Relaxed structures: Y4AgHg2In

Films of Y4AgHg2In with (11-20) faces were cut to different thicknesses. Each has the bulk's composition, and bare surfaces. Indices refer to the conventional cell of the ordered crystal (R-3m). On the cubic axes of the simpler crystal in which Ag and In aren't told apart, (11-20) is of the type {110}. The in-plane lattice was held at the bulk's, and all atoms relaxed.

The (11-20) surface of Y4AgHg2In (R-3m), 5.2 Å film, relaxed in r2SCAN:
16
Lattice="9.0835 0.003 0 -3.0171 8.5462 0 0 0 15.5868" pbc="T T F"
In -1.509 4.273 6.275
Y 7.564 1.035 6.44
Y -1.498 7.514 6.44
Y 4.56 3.178 6.545
Y 1.507 5.372 6.545
Hg 1.418 2.149 6.651
Hg 4.648 6.4 6.651
Ag 4.542 0.002 6.775
Ag 3.033 4.275 8.812
Hg 6.157 2.127 8.935
Hg -0.09 6.422 8.935
Y 3.015 1.099 9.042
Y 3.051 7.451 9.042
Y 0.011 3.241 9.147
Y 6.056 5.308 9.147
In 0 0 9.311

The (11-20) surface of Y4AgHg2In (R-3m), 5.2 Å film, relaxed in PBEsol:
16
Lattice="8.9728 0 0 -2.9831 8.4499 0 0 0 15.5868" pbc="T T F"
Y 7.452 0.986 6.399
In -1.492 4.225 6.411
Y -1.462 7.464 6.399
Y 4.487 3.117 6.527
Y 1.502 5.333 6.527
Hg 1.369 2.144 6.699
Hg 4.621 6.306 6.699
Ag 4.486 0 6.816
Ag 2.995 4.225 8.771
Hg 6.112 2.081 8.887
Hg -0.123 6.369 8.887
Y 2.994 1.108 9.059
Y 2.996 7.342 9.059
In 0 0 9.175
Y 0.029 3.239 9.188
Y 5.961 5.211 9.188

The (11-20) surface of Y4AgHg2In (R-3m), 7.8 Å film, relaxed in r2SCAN:
24
Lattice="9.0835 0.003 0 -3.0171 8.5462 0 0 0 18.1737" pbc="T T F"
In -1.509 4.273 6.205
Y 7.544 1.057 6.463
Y 4.545 3.19 6.522
Y 1.522 5.359 6.522
Y -1.477 7.493 6.463
Hg 1.453 2.173 6.576
Hg 4.614 6.376 6.576
Ag 4.542 0.002 6.785
In 0 0 9.087
Y 3.02 1.144 9.087
Hg 6.007 2.052 9.087
Y -0.029 3.286 9.087
Ag 3.033 4.275 9.087
Y 6.095 5.263 9.087
Hg 0.06 6.497 9.087
Y 3.046 7.406 9.087
Ag 4.542 0.002 11.388
Hg 1.453 2.173 11.597
Hg 4.614 6.376 11.597
Y 7.544 1.057 11.711
Y 4.545 3.19 11.652
Y 1.522 5.359 11.652
Y -1.477 7.493 11.711
In -1.509 4.273 11.969

The (11-20) surface of Y4AgHg2In (R-3m), 7.8 Å film, relaxed in PBEsol:
24
Lattice="8.9728 0 0 -2.9831 8.4499 0 0 0 18.1737" pbc="T T F"
In -1.492 4.225 6.279
Y 7.442 1.024 6.484
Y -1.453 7.426 6.484
Hg 1.413 2.154 6.599
Y 4.473 3.142 6.552
Y 1.516 5.308 6.552
Hg 4.577 6.296 6.599
Ag 4.486 0 6.819
In 0 0 9.087
Y 2.982 1.138 9.087
Hg 5.965 2.022 9.087
Y -0.026 3.253 9.087
Ag 2.995 4.225 9.087
Y 6.015 5.197 9.087
Hg 0.024 6.428 9.087
Y 3.008 7.312 9.087
Ag 4.486 0 11.355
Hg 1.413 2.154 11.574
Y 4.473 3.142 11.621
Y 1.516 5.308 11.621
Hg 4.577 6.296 11.574
Y 7.442 1.024 11.69
Y -1.453 7.426 11.69
In -1.492 4.225 11.895

The (11-20) surface of Y4AgHg2In (R-3m), 10.3 Å film, relaxed in r2SCAN:
32
Lattice="9.0835 0.003 0 -3.0171 8.5462 0 0 0 20.7605" pbc="T T F"
In -1.509 4.273 6.133
Y 7.526 1.088 6.435
Y -1.459 7.461 6.435
Y 4.559 3.208 6.524
Y 1.507 5.341 6.524
Hg 1.468 2.152 6.59
Hg 4.599 6.397 6.59
Ag 4.542 0.002 6.743
In 0 0 9.009
Y 3.056 1.115 9.089
Hg 6.038 2.078 9.066
Y 0.008 3.263 9.097
Ag 3.033 4.275 9.075
Y 6.059 5.286 9.097
Hg 0.028 6.471 9.066
Y 3.011 7.434 9.089
Ag 4.542 0.002 11.686
Y 7.567 1.013 11.664
Hg 1.537 2.198 11.695
Y 4.519 3.161 11.672
Y 1.547 5.388 11.672
Hg 4.529 6.351 11.695
Y -1.501 7.537 11.664
In -1.509 4.273 11.751
Ag 3.033 4.275 14.018
Y 3.016 1.068 14.237
Hg 6.107 2.124 14.171
Hg -0.041 6.425 14.171
Y 3.051 7.482 14.237
Y 0.049 3.188 14.326
Y 6.017 5.361 14.326
In 0 0 14.627

The (11-20) surface of Y4AgHg2In (R-3m), 10.3 Å film, relaxed in PBEsol:
32
Lattice="8.9728 0 0 -2.9831 8.4499 0 0 0 20.7605" pbc="T T F"
In -1.492 4.225 6.253
Y 7.428 1.047 6.452
Y -1.438 7.403 6.452
Hg 1.431 2.134 6.636
Y 4.48 3.159 6.555
Y 1.509 5.291 6.555
Hg 4.559 6.316 6.636
Ag 4.486 0 6.8
In 0 0 9.01
Hg 6.005 2.056 9.045
Hg -0.015 6.394 9.045
Y 3.018 1.106 9.121
Y 0.014 3.227 9.125
Ag 2.995 4.225 9.056
Y 5.976 5.222 9.125
Y 2.971 7.344 9.121
Y 7.468 0.998 11.636
Y 4.463 3.119 11.639
Y 1.527 5.331 11.639
Y -1.478 7.452 11.636
Ag 4.486 0 11.704
Hg 1.476 2.169 11.716
Hg 4.514 6.281 11.716
In -1.492 4.225 11.75
Ag 2.995 4.225 13.96
Hg 6.05 2.091 14.124
Hg -0.061 6.359 14.124
Y 3.001 1.066 14.205
Y 2.989 7.384 14.205
Y 0.053 3.178 14.309
Y 5.936 5.272 14.309
In 0 0 14.507

The (11-20) surface of Y4AgHg2In (R-3m), 12.9 Å film, relaxed in r2SCAN:
40
Lattice="9.0835 0.003 0 -3.0171 8.5462 0 0 0 23.3473" pbc="T T F"
In -1.509 4.273 6.19
Y 7.548 1.063 6.448
Y -1.481 7.486 6.448
Y 4.546 3.191 6.468
Y 1.521 5.358 6.468
Hg 1.487 2.152 6.551
Hg 4.58 6.398 6.551
Ag 4.542 0.002 6.728
Ag 3.033 4.275 8.936
Hg 6.006 2.094 9.048
Hg 0.061 6.455 9.048
In 0 0 9.052
Y 3.059 1.114 9.077
Y 0.028 3.261 9.063
Y 6.038 5.288 9.063
Y 3.007 7.435 9.077
Ag 4.542 0.002 11.674
Y 7.506 1.058 11.674
Hg 1.477 2.129 11.674
Y 4.491 3.196 11.674
In -1.509 4.273 11.674
Y 1.575 5.353 11.674
Hg 4.589 6.421 11.674
Y -1.439 7.491 11.674
In 0 0 14.295
Y 3.059 1.114 14.271
Hg 6.006 2.094 14.299
Y 0.028 3.261 14.284
Y 6.038 5.288 14.284
Hg 0.061 6.455 14.299
Y 3.007 7.435 14.271
Ag 3.033 4.275 14.411
Ag 4.542 0.002 16.62
Hg 1.487 2.152 16.796
Hg 4.58 6.398 16.796
Y 7.548 1.063 16.9
Y 4.546 3.191 16.879
Y 1.521 5.358 16.879
Y -1.481 7.486 16.9
In -1.509 4.273 17.157

The (11-20) surface of Y4AgHg2In (R-3m), 12.9 Å film, relaxed in PBEsol:
40
Lattice="8.9728 0 0 -2.9831 8.4499 0 0 0 23.3473" pbc="T T F"
In -1.492 4.225 6.307
Y 7.449 1.027 6.497
Y 4.471 3.141 6.522
Y 1.518 5.309 6.522
Y -1.46 7.423 6.497
Hg 1.446 2.137 6.606
Hg 4.544 6.313 6.606
Ag 4.486 0 6.794
Ag 2.995 4.225 8.962
In 0 0 9.081
Y 3.025 1.106 9.115
Hg 5.971 2.077 9.063
Y 0.034 3.225 9.1
Y 5.955 5.225 9.1
Hg 0.018 6.373 9.063
Y 2.965 7.344 9.115
Ag 4.486 0 11.674
Y 7.403 1.039 11.674
Hg 1.416 2.096 11.674
Y 4.432 3.157 11.674
In -1.492 4.225 11.674
Y 1.557 5.293 11.674
Hg 4.574 6.354 11.674
Y -1.413 7.411 11.674
Y 3.025 1.106 14.233
Y 0.034 3.225 14.248
Y 5.955 5.225 14.248
Y 2.965 7.344 14.233
In 0 0 14.266
Hg 5.971 2.077 14.284
Hg 0.018 6.373 14.284
Ag 2.995 4.225 14.386
Ag 4.486 0 16.553
Hg 1.446 2.137 16.741
Hg 4.544 6.313 16.741
Y 4.471 3.141 16.826
Y 1.518 5.309 16.826
Y 7.449 1.027 16.85
Y -1.46 7.423 16.85
In -1.492 4.225 17.04
